Relaxed structures: CrWF6

In CrWF6, a fraction x of the F atoms was replaced by Cl. Every composition used one cell of 8 atoms with 6 of these sites, and the atoms and the lattice relaxed.

CrWF6 (R-3), spin-polarized, relaxed in PBEsol:
{"group": "R-3", "cell": {"a": 5.16, "c": 13.788}, "sites": [["Cr", "3a", 0, 0, 0], ["F", "18f", 0.0091, 0.6179, 0.7473], ["W", "3b", 0, 0, 0.5]]}
